Crystal record: TbFe5Sn (Pnma)

The starting structure is that of ErCu5Sn (Pnma), with Er replaced by Tb, and Cu replaced by Fe.

Method
VASP relaxed the atoms and the lattice in PBE, with PBE PAW potentials (Fe_pv, Sn_d, Tb_3), a 520 eV cutoff, Gaussian smearing of 0.1 eV and 3×5×3 k-points along the computed cell's own vectors. The spins are collinear and spin–orbit coupling is left out, so no moment has an orbital part. An atom's moment is the part within a sphere round it, so the atoms' moments needn't add up to the cell's. In a test, such moments on V to Ni lay typically 0.2 to 0.4 μB from measured ordered moments.

Computing times, on virtual CPUs of a shared server
Method | k-points | Work | Runs | Total CPU time
PBE (VASP) | 3×5×3 | 1 cell of 28 atoms, relaxed | 2 | 3.2 h
A total includes any relaxation, mostly from another method's geometry, and further runs for band edges, spin states, other properties or references, whose cells and meshes can differ.

The 4f electrons of Tb are frozen in the core, as in Tb³⁺, so no computed moment includes theirs. By Hund's rules the free ion has 9 μB, from spin and orbit together, and a crystal's field can lower that. The PBE formation energy is against the pure elements, each relaxed by the same method, and has no fitted corrections. In a test on known compounds, such values lay typically 0.05 eV per atom from measured enthalpies, and over 0.18 in one case of ten. It doesn't show whether the crystal is stable against other compounds.

Results
Property | Method and value
Net spin moment of the 28-atom cell, without the 4f electrons of Tb | PBE gives 40.80 μB
Formation energy | PBE gives −0.097 eV/atom
Volume | PBE gives 15.16 Å³ per atom

In PBE the state given has parallel spins, and no gap or one of under 0.1 eV. Its spins started with sizes of 3 μB on Fe. The crystal was relaxed from a start with parallel spins. No other order was tried, so the true one is left open. The relaxation kept the symmetry of the atoms and their starting spins. Any distortions of under 0.02 Å were then averaged out.

Structure
The crystal is orthorhombic (Pnma). Its 28-atom cell in extended XYZ format, in Å:
28
Lattice="8.1687 0 0 0 4.9955 0 0 0 10.3989" pbc="T T T"
Fe 2.503 1.249 2.579
Fe 5.665 3.747 7.82
Fe 1.581 3.747 7.778
Fe 6.588 1.249 2.621
Fe 0.511 4.993 3.29
Fe 7.657 0.003 7.109
Fe 3.573 0.003 8.489
Fe 7.657 2.495 7.109
Fe 4.596 4.993 1.91
Fe 0.511 2.501 3.29
Fe 4.596 2.501 1.91
Fe 3.573 2.495 8.489
Fe 3.42 1.249 0.217
Fe 4.749 3.747 10.182
Fe 0.665 3.747 5.416
Fe 7.504 1.249 4.983
Fe 0.487 1.249 1.21
Fe 7.682 3.747 9.189
Fe 3.597 3.747 6.409
Fe 4.571 1.249 3.99
Sn 1.148 1.249 8.97
Sn 7.021 3.747 1.429
Sn 2.936 3.747 3.77
Sn 5.232 1.249 6.629
Tb 2.107 1.249 5.839
Tb 6.062 3.747 4.56
Tb 1.977 3.747 0.64
Tb 6.191 1.249 9.759

Spin moments in μB, without the 4f electrons of Tb, in the same order of atoms:
PBE: 2.23 2.23 2.23 2.23 2.06 2.06 2.06 2.06 2.06 2.06 2.06 2.06 2.25 2.25 2.25 2.25 2.19 2.19 2.19 2.19 −0.11 −0.11 −0.11 −0.11 −0.32 −0.32 −0.32 −0.32